Crystal record: SrCd6Zn2Ag2 (Amm2)

This crystal was built from SrMg6Zn4 (P-6m2) by replacing Mg by Cd, then replacing 50% of the Zn by Ag in an ordered pattern.

How was it computed?
Structure relaxed by r2SCAN in our DFT code. Relaxed separately: the hybrid HSE06 (our DFT code), PBEsol (our DFT code) and the machine-learned potential PET-OMat-S.

Computing times, on virtual CPUs of a shared AMD EPYC server
Method | k-points | One run
r2SCAN (our DFT code) | 5×5×7 | 2.6 min on 1 CPU
r2SCAN (VASP) | 5×5×7 | not given
PBEsol (our DFT code) | 5×5×7 | 87 s on 1 CPU
MS-B86bl (VASP) | 5×5×7 | not given
r2SCAN (our DFT code, second run) | 5×5×7 | 92 s on 1 CPU
HSE06 (our DFT code) | 5×5×7 | 85 s on 12 CPUs
PET-OMat-S | n/a | under 1 s on 1 CPU
One run is the wall time to compute the 11-atom cell from scratch, at fixed geometry with those k-points, plus any analysis of its bands, orbitals and charges, which differs between methods.

HSE06 tends to make a metal's bands too wide and its moments too large, so a GGA is often nearer to measurement. The density of states is a broadened average over interpolated bands, and can be 20% or more from the value at the Fermi level itself.

Where are the atoms?
The crystal is orthorhombic (Amm2). Its primitive cell in fractional coordinates:
a, b, c = 7.834, 7.713, 4.539 Å; α, β, γ = 90°, 90°, 119.49°
Cd 0.5452 0.4754 0
Cd 0.9202 0.4601 0
Cd 0.5452 0.0698 0
Cd 0.1946 0.7975 0.5
Cd 0.5943 0.7971 0.5
Cd 0.1946 0.3971 0.5
Ag 0.3235 0.6618 0
Ag 0.4277 0.2138 0.5
Zn 0.7949 0.2084 0.5
Zn 0.7949 0.5865 0.5
Sr 0.9983 0.9992 0

What is known of its stability?
At 0 K, PBEsol finds no imaginary vibration at the zone centre.

What does the calculation predict?
Property | r2SCAN | HSE06 | PBEsol | PET-OMat-S
Formation energy (eV/atom) | −0.128 | −0.124 | −0.119 | −0.135
Volume per atom (Å³) | 21.70 | 22.38 | 21.04 | 22.69
Bulk modulus (GPa) | 59 | n/a | 63 | 50
Density of states within 0.4 eV of E_F (states/eV per atom) | 0.37 | 0.35 | 0.38 | n/a
Shear modulus (GPa) | 18 | n/a | 18 | 11
Debye temperature from elasticity (K) | 182 | n/a | 182 | 146

It has no band gap in r2SCAN. It has none in HSE06 either.